Hf6CuAuAl4 (I4/mmm)

Hf6CuAuAl4 was derived from Sc3CuAl2 (P4/mmm) by replacing 50% of the Cu by Au in an ordered pattern, then replacing Sc by Hf.

Structure relaxed by r2SCAN in our DFT code. Relaxed separately: the hybrid HSE06 (our DFT code) and PBEsol (our DFT code).

Computing times, on virtual CPUs of a shared AMD EPYC server
Method | k-points | One run
r2SCAN (our DFT code) | 7×7×7 | 1.7 min on 1 CPU
PBEsol (our DFT code) | 7×7×7 | 64 s on 1 CPU
TASK (VASP) | 7×7×7 | not given
r2SCAN+rVV10 (our DFT code) | 7×7×7 | 76 s on 1 CPU
HSE06 (our DFT code) | 7×7×7 | 44 s on 16 CPUs
HSEsol (our DFT code) | 7×7×7 | 57 s on 16 CPUs
One run is the wall time to compute the 12-atom cell from scratch, at fixed geometry with those k-points, plus any analysis of its bands, orbitals and charges, which differs between methods.

The cell's proportions changed by 36% as it relaxed. r2SCAN: This metal's shear constants change too much with the k-mesh or smearing to give. HSE06 tends to make a metal's bands too wide and its moments too large, so a GGA is often nearer to measurement. The density of states is a broadened average over interpolated bands, and can be 20% or more from the value at the Fermi level itself.

data_Hf6CuAuAl4
_symmetry_space_group_name_H-M 'I4/mmm'
_symmetry_Int_Tables_number 139
_cell_length_a 4.252
_cell_length_b 4.252
_cell_length_c 24.283
_cell_angle_alpha 90
_cell_angle_beta 90
_cell_angle_gamma 90
loop_
_atom_site_label
_atom_site_fract_x
_atom_site_fract_y
_atom_site_fract_z
Al1 0 0 0.3353
Al2 0 0 0.1647
Hf1 0 0.5 0.25
Hf2 0 0.5 0.081
Au1 0 0 0.5
Cu1 0 0 0

Formation energy (eV/atom): r2SCAN gives −0.361, HSE06 gives −0.329, PBEsol gives −0.353
Volume per atom (Å³): r2SCAN gives 18.29, HSE06 gives 18.51, PBEsol gives 17.95
Bulk modulus (GPa): r2SCAN gives 124, HSE06 gives 120, PBEsol gives 125
Density of states within 0.4 eV of E_F (states/eV per atom): r2SCAN gives 0.66, HSE06 gives 0.57, PBEsol gives 0.70
Highest phonon at Γ (cm⁻¹): PBEsol gives 318

It has no band gap in r2SCAN, and the states at the Fermi level are mainly Hf d. It has none in HSE06 or HSEsol either. The machine-learned potential PET-OMat-S has no result, as it relaxes the parent to another structure.

At 0 K, PBEsol finds no imaginary vibration at the zone centre.